Relaxed structures: Cd2Zn5O7

In Cd2Zn5O7, every Zn atom was replaced by Mg or Cu. Each began in the structure of Cd2Zn5O7, and the atoms and the lattice relaxed within its symmetry.

Cd2Zn5O7 (R3m), relaxed in r2SCAN:
{"group": "R3m", "cell": {"a": 3.292, "c": 57.894}, "sites": [["Cd", "3a", 0, 0, 0.0025], ["Cd", "3a", 0, 0, 0.281], ["O", "3a", 0, 0, 0.1089], ["O", "3a", 0, 0, 0.243], ["O", "3a", 0, 0, 0.3975], ["O", "3a", 0, 0, 0.5316], ["O", "3a", 0, 0, 0.6865], ["O", "3a", 0, 0, 0.8203], ["O", "3a", 0, 0, 0.9651], ["Zn", "3a", 0, 0, 0.1427], ["Zn", "3a", 0, 0, 0.4313], ["Zn", "3a", 0, 0, 0.5655], ["Zn", "3a", 0, 0, 0.7199], ["Zn", "3a", 0, 0, 0.8541]]}

Cd2Zn5O7 (R3m), relaxed in PBEsol:
{"group": "R3m", "cell": {"a": 3.286, "c": 57.779}, "sites": [["Cd", "3a", 0, 0, 0.0024], ["Cd", "3a", 0, 0, 0.281], ["O", "3a", 0, 0, 0.1088], ["O", "3a", 0, 0, 0.2431], ["O", "3a", 0, 0, 0.3974], ["O", "3a", 0, 0, 0.5317], ["O", "3a", 0, 0, 0.6864], ["O", "3a", 0, 0, 0.8203], ["O", "3a", 0, 0, 0.9651], ["Zn", "3a", 0, 0, 0.1428], ["Zn", "3a", 0, 0, 0.4313], ["Zn", "3a", 0, 0, 0.5657], ["Zn", "3a", 0, 0, 0.7198], ["Zn", "3a", 0, 0, 0.8542]]}

Cd2Mg5O7 (R3m), relaxed in PBEsol:
{"group": "R3m", "cell": {"a": 3.304, "c": 58.052}, "sites": [["Cd", "3a", 0, 0, 0.002], ["Cd", "3a", 0, 0, 0.2811], ["Mg", "3a", 0, 0, 0.1428], ["Mg", "3a", 0, 0, 0.431], ["Mg", "3a", 0, 0, 0.5665], ["Mg", "3a", 0, 0, 0.7193], ["Mg", "3a", 0, 0, 0.8546], ["O", "3a", 0, 0, 0.1089], ["O", "3a", 0, 0, 0.2433], ["O", "3a", 0, 0, 0.3971], ["O", "3a", 0, 0, 0.5324], ["O", "3a", 0, 0, 0.6856], ["O", "3a", 0, 0, 0.8207], ["O", "3a", 0, 0, 0.9647]]}

Cd2Cu5O7 (R3m), relaxed in PBEsol:
{"group": "R3m", "cell": {"a": 3.243, "c": 56.446}, "sites": [["Cd", "3a", 0, 0, 0.0027], ["Cd", "3a", 0, 0, 0.2796], ["Cu", "3a", 0, 0, 0.1431], ["Cu", "3a", 0, 0, 0.4329], ["Cu", "3a", 0, 0, 0.5645], ["Cu", "3a", 0, 0, 0.7219], ["Cu", "3a", 0, 0, 0.8538], ["O", "3a", 0, 0, 0.1089], ["O", "3a", 0, 0, 0.2409], ["O", "3a", 0, 0, 0.3988], ["O", "3a", 0, 0, 0.5299], ["O", "3a", 0, 0, 0.6882], ["O", "3a", 0, 0, 0.8197], ["O", "3a", 0, 0, 0.9651]]}
